Relaxed structures: Bi2S3

A uniaxial stress strained Bi2S3 along [010]. Positive strain is tensile. The atoms and the rest of the lattice relaxed, so that the only stress is the imposed one.

Bi2S3 (Pnma), -2% uniaxial strain along [010], relaxed in PBE+D3(BJ) (GPAW):
{"group": "Pnma", "cell": {"a": 11.209, "b": 3.897, "c": 11.021}, "sites": [["Bi", "4c", 0.0077, 0.25, 0.3243], ["Bi", "4c", 0.1668, 0.75, 0.0315], ["S", "4c", 0.0491, 0.25, 0.8702], ["S", "4c", 0.1243, 0.75, 0.445], ["S", "4c", 0.2188, 0.25, 0.197]]}

Bi2S3 (Pnma), -1% uniaxial strain along [010], relaxed in PBE+D3(BJ) (GPAW):
{"group": "Pnma", "cell": {"a": 11.159, "b": 3.937, "c": 10.988}, "sites": [["Bi", "4c", 0.0058, 0.25, 0.3247], ["Bi", "4c", 0.167, 0.75, 0.0317], ["S", "4c", 0.0498, 0.25, 0.8704], ["S", "4c", 0.1233, 0.75, 0.4435], ["S", "4c", 0.2186, 0.25, 0.1966]]}

Bi2S3 (Pnma), +1% uniaxial strain along [010], relaxed in PBE+D3(BJ) (GPAW):
{"group": "Pnma", "cell": {"a": 11.094, "b": 4.016, "c": 10.917}, "sites": [["Bi", "4c", 0.004, 0.25, 0.3252], ["Bi", "4c", 0.1665, 0.75, 0.0317], ["S", "4c", 0.0512, 0.25, 0.8707], ["S", "4c", 0.1216, 0.75, 0.441], ["S", "4c", 0.218, 0.25, 0.1953]]}

Bi2S3 (Pnma), +2% uniaxial strain along [010], relaxed in PBE+D3(BJ) (GPAW):
{"group": "Pnma", "cell": {"a": 11.063, "b": 4.056, "c": 10.882}, "sites": [["Bi", "4c", 0.0032, 0.25, 0.3255], ["Bi", "4c", 0.1662, 0.75, 0.0317], ["S", "4c", 0.0519, 0.25, 0.8709], ["S", "4c", 0.1207, 0.75, 0.4398], ["S", "4c", 0.2177, 0.25, 0.1947]]}

Bi2S3 (Pnma), +2% uniaxial strain along [010], other dimensions held, relaxed in PBE+D3(BJ) (GPAW):
{"group": "Pnma", "cell": {"a": 11.124, "b": 4.056, "c": 10.952}, "sites": [["Bi", "4c", 0.0046, 0.25, 0.3257], ["Bi", "4c", 0.1649, 0.75, 0.0323], ["S", "4c", 0.0517, 0.25, 0.871], ["S", "4c", 0.1204, 0.75, 0.4401], ["S", "4c", 0.2168, 0.25, 0.1941]]}
